Monoclinic Ni2As2VO8 from first principles

The starting structure is that of Fe2NiP2O8 (P21/c), with Ni replaced by V, P replaced by As, and Fe replaced by Ni.

Method
VASP relaxed the atoms and the lattice in PBE+U, with PBE PAW potentials (O, V_pv, Ni_pv, As), a 520 eV cutoff, Gaussian smearing of 0.05 eV, U = 3.25 eV on V d, U = 6.2 eV on Ni d and 4×5×2 k-points along the computed cell's own vectors. r2SCAN was run once at that geometry, with no U, from the same starting spins. The spins are collinear and spin–orbit coupling is left out, so no moment has an orbital part. An atom's moment is the part within a sphere round it, so the atoms' moments needn't add up to the cell's. In a test, such moments on V to Ni lay typically 0.2 to 0.4 μB from measured ordered moments. In a test, a search of spin orders like the one below ended with antiparallel spins for three in four known antiferromagnets, and with parallel ones for seven in eight ferromagnets.

Computing times, on virtual CPUs of a shared server
Method | k-points | Work | Runs | Total CPU time
PBE+U (VASP) | 4×5×2 | 1 cell of 26 atoms, relaxed | 12 | 8.8 h
r2SCAN (VASP) | 4×5×2 | 1 cell of 26 atoms, fixed geometry | 1 | 83 min
A total includes any relaxation, mostly from another method's geometry, and further runs for band edges, spin states, other properties or references, whose cells and meshes can differ.

The PBE+U formation energy is against the pure elements, each relaxed by the same method but with no U on V or Ni. It includes the fitted corrections of Wang et al. (2021) that the Materials Project uses: −0.687 eV for each O, −1.700 eV for each V and −2.541 eV for each Ni. In a test on known compounds, such values lay typically 0.05 eV per atom from measured enthalpies, and over 0.18 in one case of ten. It doesn't show whether the crystal is stable against other compounds.

Structure
The crystal is monoclinic (P21/c). Its 26-atom cell in extended XYZ format, in Å:
26
Lattice="5.9892 0 -0.1036 0 5.0267 0 -0.2295 0 10.5631" pbc="T T T"
O 2.82 3.724 1.721
O 3.054 1.21 3.457
O 2.94 1.303 8.739
O 2.705 3.817 7.002
O 0.188 3.556 1.897
O 5.686 1.043 3.281
O 5.571 1.47 8.562
O 0.074 3.984 7.179
O 1.479 4.094 4.668
O 4.396 1.581 0.51
O 1.4 1.394 6.338
O 4.245 3.907 9.403
O 4.36 3.633 4.122
O 1.514 1.119 1.056
O 1.364 3.446 9.95
O 4.281 0.932 5.791
V 2.995 0 -0.052
V 2.88 2.513 5.23
Ni 1.387 0.041 2.845
Ni 4.488 2.555 2.333
Ni 4.373 4.986 7.615
Ni 1.272 2.472 8.126
As 1.462 2.828 0.999
As 4.412 0.315 4.179
As 4.298 2.198 9.46
As 1.347 4.712 6.281

Spin moments in μB, in the same order of atoms:
PBE+U: −0.01 0.01 −0.01 0.01 0.00 0.00 0.00 0.00 0.02 −0.02 −0.02 0.02 −0.02 0.02 −0.02 0.02 2.69 −2.69 1.80 −1.80 1.80 −1.80 0.01 −0.01 0.01 −0.01
r2SCAN: −0.01 0.01 −0.01 0.01 0.00 0.00 0.00 0.00 0.02 −0.02 −0.04 0.04 −0.04 0.04 −0.02 0.02 2.59 −2.59 1.69 −1.69 1.69 −1.69 0.02 −0.02 0.02 −0.02

Results
Net spin moment of the 26-atom cell: PBE+U gives 0.00 μB, r2SCAN gives 0.00 μB
Formation energy: PBE+U gives −1.683 eV/atom
Volume: PBE+U gives 12.23 Å³ per atom

In PBE+U the state given has antiparallel spins that cancel, and a gap at the computed k-points. Its spins started with sizes of 3 μB on V and 3 μB on Ni. The crystal was first relaxed from a start with parallel spins, and two other patterns of signs were then tried at that geometry. The lower lay 9 meV per atom of Ni or V below the first state, so it was relaxed in its turn and is the one given. The first had parallel spins, with a net moment of 14.00 μB for this cell. So small a difference leaves the true order open. The relaxation kept the symmetry of the atoms and their starting spins. Any distortions of under 0.02 Å were then averaged out.